Relaxed structures: Ag2Cu3F8

Films of Ag2Cu3F8 with (110) faces were cut to different thicknesses. Each has the bulk's composition, and bare surfaces. Indices refer to the conventional cell of the ordered crystal (C2/m). The in-plane lattice was held at the bulk's, and all atoms relaxed.

Ag2Cu3F8 (C2/m), spin-polarized, relaxed in PBEsol:
{"group": "C2/m", "cell": {"a": 10.376, "b": 5.867, "c": 5.809, "beta": 97.9}, "sites": [["Ag", "4i", 0.2231, 0.5, 0.0154], ["Cu", "2a", 0, 0, 0], ["Cu", "4h", 0, 0.2511, 0.5], ["F", "4i", 0.1049, 0.5, 0.6407], ["F", "4i", 0.1064, 0, 0.6446], ["F", "8j", 0.1005, 0.2253, 0.1765]]}

The (110) surface of Ag2Cu3F8 (C2/m), 5.1 Å film, spin-polarized, relaxed in r2SCAN:
13
Lattice="5.7622 0.0737 0 -0.6304 6.019 0 0 0 17.0276" pbc="T T F"
F 2.941 5.513 6.951
F 3.909 3.011 7.063
Ag 5.483 0.601 7.167
Cu 2.181 3.864 7.29
F 1.331 2.158 7.484
F 0.363 4.496 7.608
Cu 5.095 3.132 8.514
F 4.065 1.695 9.42
F 3.097 4.032 9.543
Cu 2.246 2.327 9.738
Ag 4.706 5.664 9.861
F 0.519 3.179 9.964
F 1.487 0.677 10.077

The (110) surface of Ag2Cu3F8 (C2/m), 5.1 Å film, spin-polarized, relaxed in PBEsol:
13
Lattice="5.8089 -0.0013 0 -0.7125 5.9171 0 0 0 17.0276" pbc="T T F"
F 2.944 5.359 6.894
F 3.894 2.879 7.076
Ag 5.516 0.494 7.188
Cu 2.168 3.708 7.271
F 1.319 1.994 7.448
F 0.361 4.355 7.533
Cu 5.097 3.01 8.514
F 4.024 1.665 9.495
F 3.066 4.027 9.579
Cu 2.217 2.313 9.756
Ag 4.678 5.525 9.84
F 0.491 3.142 9.952
F 1.441 0.662 10.134

The (110) surface of Ag2Cu3F8 (C2/m), 10.2 Å film, spin-polarized, relaxed in r2SCAN:
26
Lattice="5.7622 0.0737 0 -0.6304 6.019 0 0 0 22.1237" pbc="T T F"
F 3.068 5.607 6.796
F 4.109 3.122 6.927
Cu 2.407 3.964 7.273
Ag 5.617 0.596 7.394
F 0.569 4.579 7.426
F 1.697 2.283 7.96
Cu 5.242 3.36 8.403
F 4.469 1.803 9.249
F 3.195 4.083 9.436
Cu 2.34 2.446 9.843
F 0.442 3.651 9.968
Ag 4.588 5.818 10.189
F 1.543 0.796 10.369
F 2.847 2.434 11.755
Ag 4.935 3.504 11.935
F 3.319 5.598 12.156
Cu 2.051 0.784 12.28
F 0.565 5.166 12.687
F -0.078 1.427 12.875
Cu 4.281 5.963 13.72
F 2.694 0.947 14.163
Ag 4.536 2.708 14.73
F 3.192 4.67 14.697
Cu 1.353 5.285 14.85
F 0.282 0.108 15.196
F 0.693 3.642 15.328

The (110) surface of Ag2Cu3F8 (C2/m), 10.2 Å film, spin-polarized, relaxed in PBEsol:
26
Lattice="5.8089 -0.0013 0 -0.7125 5.9171 0 0 0 22.1237" pbc="T T F"
F 3.088 5.465 6.758
F 4.09 2.995 6.905
Cu 2.392 3.826 7.246
Ag 5.689 0.457 7.447
F 0.562 4.458 7.389
F 1.664 2.146 7.942
Cu 5.233 3.199 8.379
F 4.412 1.673 9.24
F 3.155 4.004 9.418
Cu 2.305 2.361 9.824
F 0.389 3.525 9.953
Ag 4.537 5.629 10.182
F 1.485 0.735 10.411
F 2.901 2.38 11.713
Ag 4.945 3.402 11.941
F 3.284 5.507 12.17
Cu 2.081 0.754 12.3
F 0.518 5.028 12.706
F -0.026 1.442 12.884
Cu 4.249 5.831 13.744
F 2.722 0.969 14.182
Ag 4.505 2.656 14.677
F 3.112 4.574 14.735
Cu 1.281 5.206 14.878
F 0.296 0.12 15.218
F 0.585 3.567 15.365

The (110) surface of Ag2Cu3F8 (C2/m), 15.3 Å film, spin-polarized, relaxed in r2SCAN:
39
Lattice="5.7622 0.0737 0 -0.6304 6.019 0 0 0 27.2197" pbc="T T F"
F 3.143 5.883 6.922
F 4.172 3.395 6.981
Cu 2.469 4.228 7.341
Ag -0.024 0.791 7.395
F 0.628 4.82 7.54
F 1.74 2.524 7.918
Cu 5.298 3.559 8.469
F 4.49 2.003 9.277
F 3.213 4.262 9.537
Cu 2.379 2.589 9.833
F 0.479 3.778 10.064
Ag 4.673 5.969 10.124
F 1.59 0.926 10.173
F 2.835 2.54 11.786
Ag 4.924 3.603 12.002
F 3.296 6.06 12.094
Cu 2.11 0.852 12.294
F 0.273 1.548 12.779
F 0.721 5.214 12.787
Cu 5.058 0.172 13.61
F 3.003 1.075 14.433
F 3.45 4.741 14.441
Cu 1.614 5.436 14.926
F 0.428 0.228 15.126
Ag 4.562 2.759 15.218
F 0.889 3.749 15.434
F 2.134 5.362 17.046
Ag 4.813 0.393 17.096
F 3.245 2.51 17.156
Cu 1.344 3.7 17.386
F 0.511 2.026 17.682
F 4.995 4.359 17.943
Cu 4.188 2.804 18.75
F 1.984 3.764 19.301
F 3.096 1.469 19.679
Ag 3.748 5.497 19.825
Cu 1.254 2.06 19.878
F 5.314 2.967 20.239
F 0.58 0.405 20.297

The (110) surface of Ag2Cu3F8 (C2/m), 15.3 Å film, spin-polarized, relaxed in PBEsol:
39
Lattice="5.8089 -0.0013 0 -0.7125 5.9171 0 0 0 27.2197" pbc="T T F"
F 3.149 5.756 6.867
F 4.152 3.287 6.958
Cu 2.451 4.104 7.308
Ag -0.021 0.736 7.461
F 0.615 4.707 7.497
F 1.717 2.399 7.894
Cu 5.287 3.407 8.446
F 4.414 1.893 9.273
F 3.161 4.2 9.518
Cu 2.342 2.511 9.813
F 0.446 3.633 10.039
Ag 4.62 5.775 10.135
F 1.522 0.856 10.17
F 2.879 2.48 11.732
Ag 4.941 3.466 11.999
F 3.934 0.015 12.097
Cu 2.136 0.791 12.303
F 0.323 1.5 12.736
F 0.646 5.032 12.776
Cu 5.098 0.104 13.61
F 3.028 1.094 14.443
F 3.351 4.626 14.483
Cu 1.538 5.335 14.917
F 0.452 0.194 15.123
Ag 4.542 2.659 15.221
F 0.795 3.646 15.488
Ag 4.863 0.35 17.085
F 2.152 5.27 17.05
F 3.228 2.493 17.181
Cu 1.332 3.615 17.407
F 0.513 1.926 17.702
F 5.069 4.232 17.947
Cu 4.196 2.718 18.773
F 1.957 3.727 19.325
F 3.059 1.419 19.723
Ag 3.695 5.391 19.758
Cu 1.223 2.022 19.912
F 5.331 2.837 20.262
F 0.525 0.371 20.353
